Orthorhombic Cd2Hg2SSe3 from first principles

This crystal was built from Cd4SSe3 (Amm2; itself made from CdSe by substitution) by replacing 50% of the Cd by Hg in an ordered pattern.

Method
The geometry is from r2SCAN (VASP, 450 eV cutoff) under symmetry constraints. Values from the hybrid HSE06 (VASP), PBEsol (GPAW) and the machine-learned potential MACE-MPA-0 follow a separate relaxation.

Computing times, on virtual CPUs of a shared Intel Xeon server
Method | k-points | One run
r2SCAN (VASP) | 6×4×4 | not given
r2SCAN (GPAW) | 6×4×4 | 8.7 min on 8 CPUs
PBEsol (GPAW) | 6×4×4 | 3.7 min on 2 CPUs
LAK (VASP) | 6×4×4 | not given
SCAN+rVV10 (VASP) | 6×4×4 | not given
B1WC (VASP) | 3×2×2 | not given
HSE06 (VASP) | 4×2×2 | not given
MACE-MPA-0 | n/a | under 1 s on 1 CPU
One run is the wall time to compute the 8-atom cell from scratch, at fixed geometry with those k-points, plus any analysis of its bands, orbitals and charges, which differs between methods. Semilocal runs correct the energies, forces and stresses of HSE06 (VASP) for a coarse k-mesh, and a single run's time leaves them out.

Spin-orbit coupling is left out of the properties listed below, though the crystal holds Hg. The formation energy's elemental references include the S8 molecule. The HSE06 k-mesh is coarse, which can put its gap about 0.1 eV off.

Structure
The crystal is orthorhombic (Amm2). Its primitive cell in extended XYZ format, in Å:
8
Lattice="4.3213 0 0 0 4.3219 6.0812 0 -4.3219 6.0812" pbc="T T T"
S 2.161 0 1.53
Se 0 -2.172 4.542
Se 0 2.172 4.542
Se 2.161 0 7.637
Hg 0 0 0.069
Hg 0 0 6.081
Cd 2.161 -2.096 3.003
Cd 2.161 2.096 3.003

Cd has 1 S at 2.56 and 3 Se at 2.65 Å.

Properties
Property | r2SCAN | HSE06 | PBEsol | MACE-MPA-0
Band gap (eV) | 0.18 | 0.71 | 0.00 | n/a
Formation energy (eV/atom) | −0.486 | −0.512 | −0.398 | −0.410
Volume per atom (Å³) | 28.39 | 28.40 | 27.65 | 29.66
Bulk modulus (GPa) | 53 | n/a | 54 | 40
Harmonic-mean electron mass (m_e) | n/a | 0.065 | n/a | n/a
Harmonic-mean hole mass (m_e) | n/a | 0.18 | n/a | n/a
Shear modulus (GPa) | 15 | n/a | 15 | 13

The r2SCAN gap is so narrow that the bands may be crossed or inverted.

Stability
At 0 K, PBEsol finds no imaginary vibration at the zone centre. Its r2SCAN energy of mixing from Cd4SSe3 and Hg4SSe3 in the Amm2 structure is +5 meV/atom.